Relaxed structures: MgAl

The Mg and Al atoms of MgAl were arranged in different patterns on the sites that they share. All patterns used one cell of 8 atoms, and the atoms and the lattice relaxed.

MgAl (R-3m), relaxed in PBE (GPAW):
{"group": "R-3m", "cell": {"a": 3.051, "c": 14.517}, "sites": [["Al", "3a", 0, 0, 0], ["Mg", "3b", 0, 0, 0.5]]}

MgAl (P4/mmm), relaxed in PBE (GPAW):
{"group": "P4/mmm", "cell": {"a": 3.009, "c": 4.251}, "sites": [["Al", "1a", 0, 0, 0], ["Mg", "1d", 0.5, 0.5, 0.5]]}

MgAl (Imma), relaxed in PBE (GPAW):
{"group": "Imma", "cell": {"a": 6.109, "b": 8.482, "c": 5.982}, "sites": [["Al", "4a", 0, 0, 0], ["Al", "4d", 0.25, 0.25, 0.75], ["Mg", "4b", 0, 0, 0.5], ["Mg", "4c", 0.25, 0.25, 0.25]]}

MgAl (Fd-3m), relaxed in PBE (GPAW):
{"group": "Fd-3m", "origin": 2, "cell": {"a": 8.54}, "sites": [["Al", "16d", 0, 0, 0.5], ["Mg", "16c", 0, 0, 0]]}
